Relaxed structures: Hf2PdSi2

In Hf2PdSi2, one Si atom in 12 (next to 5 Hf, 3 Pd and 1 Si) was replaced by Al, Ge or As. All runs used one cell of 30 atoms, in which the atoms and the lattice relaxed.

Al substituting for Si (next to 5 Hf, 3 Pd and 1 Si) in Hf2PdSi2 (C2/m), 1 in 12, relaxed in r2SCAN:
30
Lattice="5.0847 -5.9023 -0.0038 5.0847 5.9023 -0.0038 -4.4406 0 8.337" pbc="T T T"
Si 6.125 -3.935 0.57
Si 6.087 0 0.577
Si 6.125 3.935 0.57
Pd 7.348 -1.96 1.136
Pd 7.348 1.96 1.136
Pd 2.217 0 1.211
Hf 4.387 -1.983 1.548
Hf -0.715 0 1.537
Hf 4.387 1.983 1.548
Si 3.608 -3.929 3.217
Si 3.618 0 3.221
Si 3.608 3.929 3.217
Hf 1.366 -1.97 3.342
Hf 6.46 0 3.338
Hf 1.366 1.97 3.342
Hf 4.369 -1.959 4.986
Hf -0.726 0 4.953
Hf 4.369 1.959 4.986
Si 2.126 -3.932 5.104
Si 2.115 0 5.113
Si 2.126 3.932 5.104
Hf 1.347 -1.967 6.787
Hf 6.46 0 6.791
Hf 1.347 1.967 6.787
Pd -1.623 -2.025 7.173
Pd 3.48 0 7.193
Pd -1.623 2.025 7.173
Si -0.353 -3.944 7.761
Al -0.467 0 7.759
Si -0.353 3.944 7.761

Al substituting for Si (next to 5 Hf, 3 Pd and 1 Si) in Hf2PdSi2 (C2/m), 1 in 12, relaxed in PBEsol:
30
Lattice="5.0484 -5.8826 0.0027 5.0484 5.8826 0.0027 -4.3983 0 8.2928" pbc="T T T"
Si 6.091 -3.923 0.576
Si 6.049 0 0.579
Si 6.091 3.923 0.576
Pd 7.295 -1.952 1.147
Pd 7.295 1.952 1.147
Pd 2.2 0 1.227
Hf 4.357 -1.977 1.544
Hf -0.707 0 1.527
Hf 4.357 1.977 1.544
Si 3.6 -3.916 3.207
Si 3.614 0 3.213
Si 3.6 3.916 3.207
Hf 1.368 -1.966 3.325
Hf 6.427 0 3.326
Hf 1.368 1.966 3.325
Hf -0.724 0 4.933
Hf 4.336 -1.952 4.973
Hf 4.336 1.952 4.973
Si 2.102 -3.921 5.082
Si 2.092 0 5.091
Si 2.102 3.921 5.082
Hf 1.346 -1.963 6.759
Hf 6.423 0 6.772
Hf 1.346 1.963 6.759
Pd -1.599 -2.02 7.124
Pd -1.599 2.02 7.124
Pd 3.465 0 7.156
Si -0.345 -3.932 7.725
Al -0.461 0 7.725
Si -0.345 3.932 7.725

Ge substituting for Si (next to 5 Hf, 3 Pd and 1 Si) in Hf2PdSi2 (C2/m), 1 in 12, relaxed in r2SCAN:
30
Lattice="5.0956 -5.8929 -0.0055 5.0956 5.8929 -0.0055 -4.4528 0 8.3205" pbc="T T T"
Si 6.115 -3.932 0.571
Si 6.157 0 0.597
Si 6.115 3.932 0.571
Pd 7.366 -1.975 1.126
Pd 7.366 1.975 1.126
Pd 2.239 0 1.176
Hf 4.4 -1.967 1.541
Hf -0.702 0 1.541
Hf 4.4 1.967 1.541
Si 3.611 -3.925 3.21
Si 3.612 0 3.218
Si 3.611 3.925 3.21
Hf 1.362 -1.966 3.337
Hf 6.46 0 3.33
Hf 1.362 1.966 3.337
Hf 4.373 -1.961 4.974
Hf -0.732 0 4.965
Hf 4.373 1.961 4.974
Si 2.124 -3.935 5.088
Si 2.119 0 5.1
Si 2.124 3.935 5.088
Hf 1.348 -1.987 6.767
Hf 6.438 0 6.773
Hf 1.348 1.987 6.767
Pd -1.643 -2.009 7.166
Pd 3.467 0 7.173
Pd -1.643 2.009 7.166
Si -0.369 -3.937 7.74
Ge -0.36 0 7.729
Si -0.369 3.937 7.74

Ge substituting for Si (next to 5 Hf, 3 Pd and 1 Si) in Hf2PdSi2 (C2/m), 1 in 12, relaxed in PBEsol:
30
Lattice="5.0596 -5.8723 0.0007 5.0596 5.8723 0.0007 -4.4114 0 8.2751" pbc="T T T"
Si 6.078 -3.919 0.577
Si 6.121 0 0.601
Si 6.078 3.919 0.577
Pd 7.315 -1.969 1.139
Pd 7.315 1.969 1.139
Pd 2.225 0 1.181
Hf 4.37 -1.959 1.535
Hf -0.696 0 1.53
Hf 4.37 1.959 1.535
Si 3.603 -3.911 3.2
Si 3.604 0 3.208
Si 3.603 3.911 3.2
Hf 1.364 -1.96 3.319
Hf 6.426 0 3.318
Hf 1.364 1.96 3.319
Hf -0.729 0 4.946
Hf 4.34 -1.954 4.96
Hf 4.34 1.954 4.96
Si 2.101 -3.921 5.066
Si 2.095 0 5.076
Si 2.101 3.921 5.066
Hf 1.347 -1.978 6.739
Hf 1.347 1.978 6.739
Hf 6.403 0 6.751
Pd -1.62 -2 7.12
Pd 3.452 0 7.132
Pd -1.62 2 7.12
Si -0.363 -3.923 7.701
Ge -0.355 0 7.693
Si -0.363 3.923 7.701

As substituting for Si (next to 5 Hf, 3 Pd and 1 Si) in Hf2PdSi2 (C2/m), 1 in 12, relaxed in r2SCAN:
30
Lattice="5.1111 -5.8657 -0.0024 5.1111 5.8657 -0.0024 -4.4613 0 8.3293" pbc="T T T"
Si 6.124 -3.919 0.565
Si 6.24 0 0.604
Si 6.124 3.919 0.565
Pd 7.401 -1.984 1.145
Pd 7.401 1.984 1.145
Pd 2.256 0 1.189
Hf 4.438 -1.954 1.55
Hf -0.693 0 1.541
Hf 4.438 1.954 1.55
Si 3.629 -3.909 3.222
Si 3.626 0 3.233
Si 3.629 3.909 3.222
Hf 1.363 -1.957 3.334
Hf 6.472 0 3.329
Hf 1.363 1.957 3.334
Hf 4.39 -1.956 4.99
Hf -0.733 0 4.986
Hf 4.39 1.956 4.99
Si 2.126 -3.922 5.087
Si 2.12 0 5.101
Si 2.126 3.922 5.087
Hf 1.348 -1.99 6.78
Hf 6.424 0 6.779
Hf 1.348 1.99 6.78
Pd -1.661 -1.988 7.159
Pd 3.465 0 7.16
Pd -1.661 1.988 7.159
Si -0.379 -3.915 7.758
As -0.317 0 7.765
Si -0.379 3.915 7.758

As substituting for Si (next to 5 Hf, 3 Pd and 1 Si) in Hf2PdSi2 (C2/m), 1 in 12, relaxed in PBEsol:
30
Lattice="5.0711 -5.8503 0.0024 5.0711 5.8503 0.0024 -4.4187 0 8.2819" pbc="T T T"
Si 6.081 -3.909 0.571
Si 6.197 0 0.609
Si 6.081 3.909 0.571
Pd 7.342 -1.98 1.155
Pd 2.241 0 1.183
Pd 7.342 1.98 1.155
Hf 4.401 -1.946 1.541
Hf -0.69 0 1.53
Hf 4.401 1.946 1.541
Si 3.617 -3.898 3.209
Si 3.611 0 3.219
Si 3.617 3.898 3.209
Hf 1.364 -1.952 3.315
Hf 6.433 0 3.317
Hf 1.364 1.952 3.315
Hf 4.351 -1.951 4.97
Hf -0.731 0 4.965
Hf 4.351 1.951 4.97
Si 2.101 -3.91 5.064
Si 2.094 0 5.075
Si 2.101 3.91 5.064
Hf 1.345 -1.98 6.75
Hf 1.345 1.98 6.75
Hf 6.383 0 6.752
Pd -1.636 -1.978 7.117
Pd 3.449 0 7.116
Pd -1.636 1.978 7.117
Si -0.375 -3.905 7.714
As -0.315 0 7.721
Si -0.375 3.905 7.714
